Relaxed structures: SrZrPI

In SrZrPI, every Sr atom was replaced by Ca, Ba or Pb. Each began in the structure of SrZrPI, and the atoms and the lattice relaxed within its symmetry.

SrZrPI (R3m), relaxed in MS0 (VASP):
{"group": "R3m", "cell": {"a": 4.11, "c": 22.794}, "sites": [["I", "3a", 0, 0, 0.0095], ["P", "3a", 0, 0, 0.4872], ["Sr", "3a", 0, 0, 0.2296], ["Zr", "3a", 0, 0, 0.7737]]}

CaZrPI (R3m), relaxed in PBEsol (VASP):
{"group": "R3m", "cell": {"a": 3.954, "c": 21.709}, "sites": [["Ca", "3a", 0, 0, 0.2288], ["I", "3a", 0, 0, 0.0063], ["P", "3a", 0, 0, 0.4931], ["Zr", "3a", 0, 0, 0.7718]]}

CaZrPI (R3m), relaxed in MS0 (VASP):
{"group": "R3m", "cell": {"a": 4.031, "c": 22.063}, "sites": [["Ca", "3a", 0, 0, 0.7717], ["I", "3a", 0, 0, 0.9946], ["P", "3a", 0, 0, 0.5078], ["Zr", "3a", 0, 0, 0.226]]}

BaZrPI (R3m), relaxed in r2SCAN (VASP):
{"group": "R3m", "cell": {"a": 4.139, "c": 23.853}, "sites": [["Ba", "3a", 0, 0, 0.7692], ["I", "3a", 0, 0, 0.9851], ["P", "3a", 0, 0, 0.5177], ["Zr", "3a", 0, 0, 0.2279]]}

BaZrPI (R3m), relaxed in PBEsol (VASP):
{"group": "R3m", "cell": {"a": 4.057, "c": 23.507}, "sites": [["Ba", "3a", 0, 0, 0.7691], ["I", "3a", 0, 0, 0.984], ["P", "3a", 0, 0, 0.5166], ["Zr", "3a", 0, 0, 0.2303]]}

BaZrPI (R3m), relaxed in MS0 (VASP):
{"group": "R3m", "cell": {"a": 4.146, "c": 23.853}, "sites": [["Ba", "3a", 0, 0, 0.7703], ["I", "3a", 0, 0, 0.9844], ["P", "3a", 0, 0, 0.5174], ["Zr", "3a", 0, 0, 0.2279]]}

PbZrPI (R3m), unstable to distortion according to a learned potential, relaxed in PBEsol (VASP):
{"group": "R3m", "cell": {"a": 4.089, "c": 23.227}, "sites": [["I", "3a", 0, 0, 0.9797], ["P", "3a", 0, 0, 0.5171], ["Pb", "3a", 0, 0, 0.78], ["Zr", "3a", 0, 0, 0.2233]]}

PbZrPI (R3m), unstable to distortion according to a learned potential, relaxed in MS0 (VASP):
{"group": "R3m", "cell": {"a": 4.159, "c": 24.31}, "sites": [["I", "3a", 0, 0, 0.9748], ["P", "3a", 0, 0, 0.5197], ["Pb", "3a", 0, 0, 0.7843], ["Zr", "3a", 0, 0, 0.2213]]}

CaZrPI (R3m), held on the lattice of SrZrPI, relaxed in r2SCAN (VASP):
{"group": "R3m", "cell": {"a": 4.102, "c": 22.754}, "sites": [["Ca", "3a", 0, 0, 0.2264], ["I", "3a", 0, 0, 0.0061], ["P", "3a", 0, 0, 0.4912], ["Zr", "3a", 0, 0, 0.7763]]}

CaZrPI (R3m), held on the lattice of SrZrPI, relaxed in PBEsol (VASP):
{"group": "R3m", "cell": {"a": 4.034, "c": 22.39}, "sites": [["Ca", "3a", 0, 0, 0.2261], ["I", "3a", 0, 0, 0.0086], ["P", "3a", 0, 0, 0.4916], ["Zr", "3a", 0, 0, 0.7736]]}

CaZrPI (R3m), held on the lattice of SrZrPI, relaxed in MS0 (VASP):
{"group": "R3m", "cell": {"a": 4.11, "c": 22.797}, "sites": [["Ca", "3a", 0, 0, 0.2263], ["I", "3a", 0, 0, 0.0063], ["P", "3a", 0, 0, 0.4911], ["Zr", "3a", 0, 0, 0.7763]]}
